Relaxed structures: SmNi4Sn2

Films of SmNi4Sn2 were cut with (100) or (101) faces. Each has the bulk's composition, and bare surfaces. The in-plane lattice was held at the bulk's, and all atoms relaxed.

SmNi4Sn2 (I4/mcm), spin-polarized, relaxed in r2SCAN:
{"group": "I4/mcm", "cell": {"a": 7.691, "c": 7.798}, "sites": [["Ni", "16l", 0.1369, 0.3631, 0.1637], ["Sm", "4a", 0, 0, 0.25], ["Sn", "8h", 0.1602, 0.3398, 0.5]]}

The (100) surface of SmNi4Sn2 (I4/mcm), 7.6 Å film, spin-polarized, relaxed in PBEsol:
28
Lattice="7.6294 0 0 0 7.7718 0 0 0 19.2508" pbc="T T F"
Sn 6.402 0 6.447
Sn 1.227 3.886 6.447
Ni 0.986 1.24 6.772
Ni 6.644 2.646 6.772
Ni 6.644 5.126 6.772
Ni 0.986 6.532 6.772
Sm 3.815 1.943 7.654
Sm 3.815 5.829 7.654
Ni 6.576 1.287 8.786
Ni 1.054 2.599 8.786
Ni 1.054 5.173 8.786
Ni 6.576 6.485 8.786
Sn 1.215 0 8.963
Sn 6.414 3.886 8.963
Sn 5.03 0 10.288
Sn 2.6 3.886 10.288
Ni 2.761 1.287 10.465
Ni 4.868 2.599 10.465
Ni 4.868 5.173 10.465
Ni 2.761 6.485 10.465
Sm 0 1.943 11.597
Sm 0 5.829 11.597
Ni 4.8 1.24 12.479
Ni 2.829 2.646 12.479
Ni 2.829 5.126 12.479
Ni 4.8 6.532 12.479
Sn 2.588 0 12.804
Sn 5.042 3.886 12.804
